Relaxed structures: HfO2

In HfO2, every Hf atom was replaced by Ti or Sn. Each began in the structure of HfO2, and the atoms and the lattice relaxed within its symmetry.

TiO2 (I41/amd), relaxed in vdW-DF (SIESTA):
{"group": "I4_1/amd", "origin": 2, "cell": {"a": 3.835, "c": 9.789}, "sites": [["O", "8e", 0, 0.25, 0.0816], ["Ti", "4a", 0, 0.25, 0.875]]}

SnO2 (I41/amd), relaxed in vdW-DF (SIESTA):
{"group": "I4_1/amd", "origin": 2, "cell": {"a": 4.15, "c": 10.573}, "sites": [["O", "8e", 0, 0.25, 0.0768], ["Sn", "4a", 0, 0.25, 0.875]]}

TiO2 (I41/amd), held on the lattice of HfO2, relaxed in PBEsol (VASP):
{"group": "I4_1/amd", "origin": 2, "cell": {"a": 3.973, "c": 10.462}, "sites": [["O", "8e", 0, 0.25, 0.0723], ["Ti", "4a", 0, 0.25, 0.875]]}

TiO2 (I41/amd), held on the lattice of HfO2, relaxed in vdW-DF (SIESTA):
{"group": "I4_1/amd", "origin": 2, "cell": {"a": 4.043, "c": 10.695}, "sites": [["O", "8e", 0, 0.25, 0.0719], ["Ti", "4a", 0, 0.25, 0.875]]}
